Relaxed structures: WMoSe2Te2

Biaxial strain was applied to WMoSe2Te2 in the (001) plane. Positive strain is tensile. Indices refer to the conventional cell of the ordered crystal (P21/m). The atoms and the rest of the lattice relaxed, so that the only stress is the imposed one.

WMoSe2Te2 (P21/m), -1.6% biaxial strain in the (001) plane, relaxed in PBE+D3(BJ) (VASP):
{"group": "P2_1/m", "cell": {"a": 5.995, "b": 3.309, "c": 13.726, "beta": 96.69}, "sites": [["Mo", "2e", 0.1826, 0.25, 0.0092], ["Se", "2e", 0.049, 0.25, 0.3981], ["Se", "2e", 0.109, 0.75, 0.1392], ["Te", "2e", 0.3963, 0.75, 0.886], ["Te", "2e", 0.4611, 0.25, 0.654], ["W", "2e", 0.3074, 0.75, 0.505]]}

WMoSe2Te2 (P21/m), -0.8% biaxial strain in the (001) plane, relaxed in PBE+D3(BJ) (VASP):
{"group": "P2_1/m", "cell": {"a": 6.044, "b": 3.336, "c": 13.599, "beta": 96.74}, "sites": [["Mo", "2e", 0.1818, 0.25, 0.0096], ["Se", "2e", 0.0498, 0.25, 0.3982], ["Se", "2e", 0.1083, 0.75, 0.1401], ["Te", "2e", 0.3965, 0.75, 0.8867], ["Te", "2e", 0.4605, 0.25, 0.6546], ["W", "2e", 0.3075, 0.75, 0.5052]]}

WMoSe2Te2 (P21/m), +0.8% biaxial strain in the (001) plane, relaxed in PBE+D3(BJ) (VASP):
{"group": "P2_1/m", "cell": {"a": 6.142, "b": 3.39, "c": 13.313, "beta": 96.87}, "sites": [["Mo", "2e", 0.1804, 0.25, 0.0103], ["Se", "2e", 0.0514, 0.25, 0.3981], ["Se", "2e", 0.107, 0.75, 0.1421], ["Te", "2e", 0.3965, 0.75, 0.8879], ["Te", "2e", 0.4592, 0.25, 0.656], ["W", "2e", 0.3072, 0.75, 0.5052]]}

WMoSe2Te2 (P21/m), +1.6% biaxial strain in the (001) plane, relaxed in PBE+D3(BJ) (VASP):
{"group": "P2_1/m", "cell": {"a": 6.189, "b": 3.417, "c": 13.173, "beta": 97.01}, "sites": [["Mo", "2e", 0.1798, 0.25, 0.0105], ["Se", "2e", 0.0517, 0.25, 0.3979], ["Se", "2e", 0.1071, 0.75, 0.1431], ["Te", "2e", 0.3963, 0.75, 0.8883], ["Te", "2e", 0.4586, 0.25, 0.6566], ["W", "2e", 0.3068, 0.75, 0.505]]}

WMoSe2Te2 (P21/m), +1.6% biaxial strain in the (001) plane, other dimensions held, relaxed in PBE+D3(BJ) (VASP):
{"group": "P2_1/m", "cell": {"a": 6.19, "b": 3.417, "c": 13.464, "beta": 96.92}, "sites": [["Mo", "2e", 0.1799, 0.25, 0.0099], ["Se", "2e", 0.0523, 0.25, 0.4003], ["Se", "2e", 0.1081, 0.75, 0.1399], ["Te", "2e", 0.397, 0.75, 0.8895], ["Te", "2e", 0.459, 0.25, 0.654], ["W", "2e", 0.3078, 0.75, 0.5052]]}
